Relaxed structures: C6H18Cr2N12

A uniaxial stress strained C6H18Cr2N12 along [1-100]. Positive strain is tensile. Indices refer to the conventional cell of the ordered crystal (R-3). The atoms and the rest of the lattice relaxed, so that the only stress is the imposed one.

C6H18Cr2N12 (R-3), -1.6% uniaxial strain along [1-100], spin-polarized, relaxed in r2SCAN+rVV10:
{"group": "P-1", "cell": {"a": 7.227, "b": 7.324, "c": 7.356, "alpha": 98.52, "beta": 97.21, "gamma": 97.59}, "sites": [["C", "2i", 0.0516, 0.879, 0.7468], ["C", "2i", 0.1243, 0.2517, 0.9507], ["C", "2i", 0.2534, 0.9464, 0.1205], ["Cr", "1a", 0, 0, 0], ["Cr", "1h", 0.5, 0.5, 0.5], ["H", "2i", 0.1486, 0.436, 0.3268], ["H", "2i", 0.1916, 0.6535, 0.4303], ["H", "2i", 0.2288, 0.2629, 0.5934], ["H", "2i", 0.2651, 0.5919, 0.2314], ["H", "2i", 0.33, 0.1493, 0.4373], ["H", "2i", 0.3439, 0.5685, 0.8065], ["H", "2i", 0.3967, 0.7681, 0.7347], ["H", "2i", 0.4321, 0.1961, 0.6532], ["H", "2i", 0.4401, 0.3223, 0.1527], ["N", "2i", 0.0785, 0.8074, 0.6025], ["N", "2i", 0.1975, 0.3939, 0.9225], ["N", "2i", 0.2502, 0.5513, 0.356], ["N", "2i", 0.3567, 0.2512, 0.5521], ["N", "2i", 0.3958, 0.9169, 0.1944], ["N", "2i", 0.4435, 0.6448, 0.7479]]}

C6H18Cr2N12 (R-3), -1.6% uniaxial strain along [1-100], spin-polarized, relaxed in rVV10:
{"group": "P-1", "cell": {"a": 7.258, "b": 7.364, "c": 7.393, "alpha": 98.42, "beta": 97.18, "gamma": 97.49}, "sites": [["C", "2i", 0.0514, 0.8789, 0.7475], ["C", "2i", 0.1239, 0.251, 0.9507], ["C", "2i", 0.2533, 0.9472, 0.1209], ["Cr", "1a", 0, 0, 0], ["Cr", "1h", 0.5, 0.5, 0.5], ["H", "2i", 0.1458, 0.4358, 0.3279], ["H", "2i", 0.1885, 0.6536, 0.4319], ["H", "2i", 0.2291, 0.26, 0.5933], ["H", "2i", 0.2615, 0.5927, 0.2315], ["H", "2i", 0.3311, 0.1471, 0.4362], ["H", "2i", 0.3435, 0.5665, 0.809], ["H", "2i", 0.3969, 0.7676, 0.7385], ["H", "2i", 0.4337, 0.1927, 0.6525], ["H", "2i", 0.4395, 0.3249, 0.1499], ["N", "2i", 0.0772, 0.8062, 0.6029], ["N", "2i", 0.1978, 0.3938, 0.9237], ["N", "2i", 0.2473, 0.5515, 0.3566], ["N", "2i", 0.3575, 0.2486, 0.5517], ["N", "2i", 0.3965, 0.9194, 0.196], ["N", "2i", 0.4436, 0.6435, 0.7507]]}

C6H18Cr2N12 (R-3), -0.8% uniaxial strain along [1-100], spin-polarized, relaxed in r2SCAN+rVV10:
{"group": "P-1", "cell": {"a": 7.274, "b": 7.327, "c": 7.338, "alpha": 98.27, "beta": 97.66, "gamma": 97.82}, "sites": [["C", "2i", 0.0517, 0.8783, 0.7475], ["C", "2i", 0.1236, 0.2515, 0.9493], ["C", "2i", 0.2529, 0.9478, 0.1217], ["Cr", "1a", 0, 0, 0], ["Cr", "1h", 0.5, 0.5, 0.5], ["H", "2i", 0.1493, 0.4366, 0.3265], ["H", "2i", 0.193, 0.6532, 0.4312], ["H", "2i", 0.2303, 0.2634, 0.5941], ["H", "2i", 0.2642, 0.5937, 0.2313], ["H", "2i", 0.3283, 0.1496, 0.437], ["H", "2i", 0.3456, 0.568, 0.8059], ["H", "2i", 0.4002, 0.7679, 0.7352], ["H", "2i", 0.4322, 0.1953, 0.6531], ["H", "2i", 0.4384, 0.3239, 0.1513], ["N", "2i", 0.0792, 0.8054, 0.6043], ["N", "2i", 0.1965, 0.3937, 0.9206], ["N", "2i", 0.2507, 0.552, 0.3561], ["N", "2i", 0.3567, 0.2512, 0.5521], ["N", "2i", 0.3953, 0.9191, 0.1955], ["N", "2i", 0.4456, 0.6442, 0.7483]]}

C6H18Cr2N12 (R-3), -0.8% uniaxial strain along [1-100], spin-polarized, relaxed in rVV10:
{"group": "P-1", "cell": {"a": 7.309, "b": 7.36, "c": 7.376, "alpha": 98.22, "beta": 97.58, "gamma": 97.75}, "sites": [["C", "2i", 0.0514, 0.878, 0.748], ["C", "2i", 0.1235, 0.2512, 0.9497], ["C", "2i", 0.2523, 0.9478, 0.1218], ["Cr", "1a", 0, 0, 0], ["Cr", "1h", 0.5, 0.5, 0.5], ["H", "2i", 0.1467, 0.4362, 0.3273], ["H", "2i", 0.1901, 0.6534, 0.4328], ["H", "2i", 0.2306, 0.2607, 0.5949], ["H", "2i", 0.2615, 0.5945, 0.2318], ["H", "2i", 0.3289, 0.1471, 0.4365], ["H", "2i", 0.3452, 0.5666, 0.8087], ["H", "2i", 0.4006, 0.7681, 0.7386], ["H", "2i", 0.4338, 0.1922, 0.653], ["H", "2i", 0.438, 0.3258, 0.1486], ["N", "2i", 0.0783, 0.8046, 0.6043], ["N", "2i", 0.1974, 0.394, 0.9221], ["N", "2i", 0.248, 0.5521, 0.3568], ["N", "2i", 0.3573, 0.2486, 0.5522], ["N", "2i", 0.3952, 0.9197, 0.1962], ["N", "2i", 0.4455, 0.6434, 0.751]]}

C6H18Cr2N12 (R-3), +0.8% uniaxial strain along [1-100], spin-polarized, relaxed in r2SCAN+rVV10:
{"group": "P-1", "cell": {"a": 7.307, "b": 7.324, "c": 7.375, "alpha": 98.33, "beta": 98.41, "gamma": 97.77}, "sites": [["C", "2i", 0.0524, 0.7478, 0.8777], ["C", "2i", 0.1242, 0.9495, 0.2508], ["C", "2i", 0.2512, 0.1235, 0.9484], ["Cr", "1a", 0, 0, 0], ["Cr", "1h", 0.5, 0.5, 0.5], ["H", "2i", 0.1488, 0.328, 0.4353], ["H", "2i", 0.1948, 0.4324, 0.6513], ["H", "2i", 0.2326, 0.5977, 0.2637], ["H", "2i", 0.2635, 0.2317, 0.5913], ["H", "2i", 0.3262, 0.4376, 0.1508], ["H", "2i", 0.3469, 0.8064, 0.5677], ["H", "2i", 0.4032, 0.736, 0.7666], ["H", "2i", 0.4338, 0.6529, 0.1961], ["H", "2i", 0.4371, 0.15, 0.3245], ["N", "2i", 0.0813, 0.6055, 0.8041], ["N", "2i", 0.1974, 0.921, 0.3927], ["N", "2i", 0.2508, 0.357, 0.5504], ["N", "2i", 0.3572, 0.5532, 0.2519], ["N", "2i", 0.3923, 0.1969, 0.9183], ["N", "2i", 0.4472, 0.749, 0.6436]]}

C6H18Cr2N12 (R-3), +0.8% uniaxial strain along [1-100], spin-polarized, relaxed in rVV10:
{"group": "P-1", "cell": {"a": 7.34, "b": 7.359, "c": 7.41, "alpha": 98.25, "beta": 98.4, "gamma": 97.78}, "sites": [["C", "2i", 0.0524, 0.7485, 0.8776], ["C", "2i", 0.124, 0.9494, 0.2505], ["C", "2i", 0.251, 0.1238, 0.9488], ["Cr", "1a", 0, 0, 0], ["Cr", "1h", 0.5, 0.5, 0.5], ["H", "2i", 0.1459, 0.3283, 0.4351], ["H", "2i", 0.1918, 0.4342, 0.6516], ["H", "2i", 0.2322, 0.5974, 0.2606], ["H", "2i", 0.2606, 0.2322, 0.5928], ["H", "2i", 0.327, 0.4367, 0.148], ["H", "2i", 0.3462, 0.8088, 0.5662], ["H", "2i", 0.4034, 0.7389, 0.7666], ["H", "2i", 0.4348, 0.653, 0.1932], ["H", "2i", 0.4365, 0.1473, 0.3261], ["N", "2i", 0.0808, 0.6058, 0.8035], ["N", "2i", 0.1972, 0.9215, 0.3932], ["N", "2i", 0.248, 0.3577, 0.5507], ["N", "2i", 0.3575, 0.553, 0.2491], ["N", "2i", 0.3927, 0.1984, 0.9197], ["N", "2i", 0.4471, 0.7516, 0.6428]]}

C6H18Cr2N12 (R-3), +1.6% uniaxial strain along [1-100], spin-polarized, relaxed in r2SCAN+rVV10:
{"group": "P-1", "cell": {"a": 7.285, "b": 7.319, "c": 7.426, "alpha": 98.56, "beta": 98.85, "gamma": 97.53}, "sites": [["C", "2i", 0.0532, 0.7478, 0.8776], ["C", "2i", 0.1248, 0.9501, 0.2501], ["C", "2i", 0.2506, 0.1245, 0.9485], ["Cr", "1a", 0, 0, 0], ["Cr", "1h", 0.5, 0.5, 0.5], ["H", "2i", 0.1476, 0.3282, 0.4339], ["H", "2i", 0.1946, 0.4338, 0.649], ["H", "2i", 0.2318, 0.5977, 0.2628], ["H", "2i", 0.2636, 0.2325, 0.5898], ["H", "2i", 0.3264, 0.4371, 0.1513], ["H", "2i", 0.346, 0.8068, 0.5671], ["H", "2i", 0.4031, 0.7363, 0.7652], ["H", "2i", 0.434, 0.6525, 0.1976], ["H", "2i", 0.437, 0.1497, 0.3246], ["N", "2i", 0.0823, 0.6055, 0.8037], ["N", "2i", 0.1977, 0.9218, 0.3918], ["N", "2i", 0.2503, 0.3576, 0.5488], ["N", "2i", 0.3571, 0.5531, 0.2521], ["N", "2i", 0.3909, 0.1989, 0.918], ["N", "2i", 0.4468, 0.7494, 0.6431]]}

C6H18Cr2N12 (R-3), +1.6% uniaxial strain along [1-100], spin-polarized, relaxed in rVV10:
{"group": "P-1", "cell": {"a": 7.324, "b": 7.362, "c": 7.465, "alpha": 98.44, "beta": 98.73, "gamma": 97.54}, "sites": [["C", "2i", 0.0531, 0.7485, 0.8777], ["C", "2i", 0.125, 0.9501, 0.2494], ["C", "2i", 0.2505, 0.1248, 0.9493], ["Cr", "1a", 0, 0, 0], ["Cr", "1h", 0.5, 0.5, 0.5], ["H", "2i", 0.145, 0.3287, 0.4341], ["H", "2i", 0.1916, 0.4352, 0.6496], ["H", "2i", 0.2321, 0.5976, 0.2599], ["H", "2i", 0.2604, 0.2329, 0.5912], ["H", "2i", 0.3278, 0.4369, 0.1488], ["H", "2i", 0.3454, 0.809, 0.5658], ["H", "2i", 0.4029, 0.7393, 0.7651], ["H", "2i", 0.4354, 0.6528, 0.1946], ["H", "2i", 0.4369, 0.1473, 0.3262], ["N", "2i", 0.0816, 0.6061, 0.803], ["N", "2i", 0.1983, 0.9225, 0.3916], ["N", "2i", 0.2476, 0.3583, 0.5494], ["N", "2i", 0.3579, 0.5532, 0.2496], ["N", "2i", 0.3914, 0.2004, 0.92], ["N", "2i", 0.4465, 0.7517, 0.6423]]}

C6H18Cr2N12 (R-3), +1.6% uniaxial strain along [1-100], other dimensions held, spin-polarized, relaxed in r2SCAN+rVV10:
{"group": "P-1", "cell": {"a": 7.348, "b": 7.348, "c": 7.415, "alpha": 98.62, "beta": 98.62, "gamma": 97.64}, "sites": [["C", "2i", 0.0521, 0.7485, 0.8763], ["C", "2i", 0.127, 0.9505, 0.2491], ["C", "2i", 0.2485, 0.1248, 0.9477], ["Cr", "1a", 0, 0, 0], ["Cr", "1h", 0.5, 0.5, 0.5], ["H", "2i", 0.1495, 0.331, 0.4339], ["H", "2i", 0.1964, 0.4327, 0.6501], ["H", "2i", 0.2364, 0.6001, 0.2638], ["H", "2i", 0.2637, 0.2324, 0.5868], ["H", "2i", 0.3268, 0.4376, 0.1512], ["H", "2i", 0.3492, 0.8074, 0.5664], ["H", "2i", 0.3985, 0.7339, 0.7634], ["H", "2i", 0.4367, 0.6512, 0.1968], ["H", "2i", 0.4379, 0.1518, 0.32], ["N", "2i", 0.0809, 0.6067, 0.8021], ["N", "2i", 0.202, 0.9226, 0.3896], ["N", "2i", 0.2515, 0.3583, 0.5484], ["N", "2i", 0.3593, 0.5533, 0.252], ["N", "2i", 0.3877, 0.1999, 0.9177], ["N", "2i", 0.4464, 0.7484, 0.6435]]}

C6H18Cr2N12 (R-3), +1.6% uniaxial strain along [1-100], other dimensions held, spin-polarized, relaxed in rVV10:
{"group": "P-1", "cell": {"a": 7.382, "b": 7.382, "c": 7.449, "alpha": 98.57, "beta": 98.57, "gamma": 97.59}, "sites": [["C", "2i", 0.0524, 0.7489, 0.8766], ["C", "2i", 0.1267, 0.9506, 0.2488], ["C", "2i", 0.2481, 0.1249, 0.9477], ["Cr", "1a", 0, 0, 0], ["Cr", "1h", 0.5, 0.5, 0.5], ["H", "2i", 0.1464, 0.3338, 0.433], ["H", "2i", 0.1937, 0.4344, 0.6504], ["H", "2i", 0.2368, 0.6002, 0.2599], ["H", "2i", 0.2593, 0.2322, 0.5857], ["H", "2i", 0.329, 0.4371, 0.1482], ["H", "2i", 0.3486, 0.8099, 0.5645], ["H", "2i", 0.3987, 0.7378, 0.7634], ["H", "2i", 0.4374, 0.1487, 0.3222], ["H", "2i", 0.439, 0.6517, 0.1941], ["N", "2i", 0.0807, 0.6066, 0.8019], ["N", "2i", 0.202, 0.9233, 0.3901], ["N", "2i", 0.2484, 0.3592, 0.5481], ["N", "2i", 0.3604, 0.5534, 0.2491], ["N", "2i", 0.3878, 0.2006, 0.9183], ["N", "2i", 0.4463, 0.7513, 0.6425]]}
